Relaxed structures: KMgSb

In KMgSb, every K atom was replaced by Na or Ag. Each began in the structure of KMgSb, and the atoms and the lattice relaxed within its symmetry.

AgMgSb (P4/nmm), relaxed in PBE (VASP):
{"group": "P4/nmm", "origin": 2, "cell": {"a": 4.426, "c": 6.97}, "sites": [["Ag", "2c", 0.25, 0.25, 0.2872], ["Mg", "2a", 0.25, 0.75, 0], ["Sb", "2c", 0.25, 0.25, 0.7075]]}
